Crystal record: CuSbTe (Pmn21)

This crystal was built from CuSbSe (Pmn21) by replacing Se by Te.

Method
We optimised the atoms and lattice with plane-wave r2SCAN in VASP, keeping the symmetry. We then ran the hybrid HSE06 (VASP) on the result. For comparison we relaxed it with PBEsol (VASP) and the machine-learned potential MACE-MPA-0.

Computing times, on virtual CPUs of a shared Intel Xeon server
Method | k-points | One run
r2SCAN (VASP) | 9×7×6 | not given
r2SCAN (GPAW) | 9×7×6 | 2.1 min on 8 CPUs
PBEsol (VASP) | 9×7×6 | not given
r2SCAN-L (VASP) | 9×7×6 | not given
r2SCAN+D3(BJ) (VASP) | 9×7×6 | not given
HSE06 (VASP) | 8×6×6 | not given
MACE-MPA-0 | n/a | under 1 s on 1 CPU
One run is the wall time to compute the 6-atom cell from scratch, at fixed geometry with those k-points, plus any analysis of its bands, orbitals and charges, which differs between methods. HSE06 (VASP) takes its exact exchange from every second k-point along each axis.

HSE06 tends to make a metal's bands too wide and its moments too large, so a GGA is often nearer to measurement. The density of states is a broadened average over interpolated bands, and can be 20% or more from the value at the Fermi level itself.

Structure
The crystal is orthorhombic (Pmn21). Its primitive cell in POSCAR format:
CuSbTe
1.0
4.0406 0 0
0 5.3621 0
0 0 6.6875
Cu Te Sb
2 2 2
Direct
0 0.2504 0.0012
0.5 0.7496 0.5012
0 0.0419 0.629
0.5 0.9581 0.129
0 0.4701 0.3669
0.5 0.5299 0.8669

Properties
Formation energy (eV/atom): r2SCAN gives 0.009, PBEsol gives −0.006, MACE-MPA-0 gives −0.011
Volume per atom (Å³): r2SCAN gives 24.15, PBEsol gives 23.26, MACE-MPA-0 gives 24.52
Bulk modulus (GPa): MACE-MPA-0 gives 52
Density of states at E_F (states/eV per atom): r2SCAN gives 0.36, HSE06 gives 0.28, PBEsol gives 0.38

It has no band gap in r2SCAN, and the states at the Fermi level are mainly Sb p, Cu d and Te p. It has none in HSE06 either.

Stability
At 0 K, MACE-MPA-0 finds no imaginary vibration in a supercell of 48 atoms.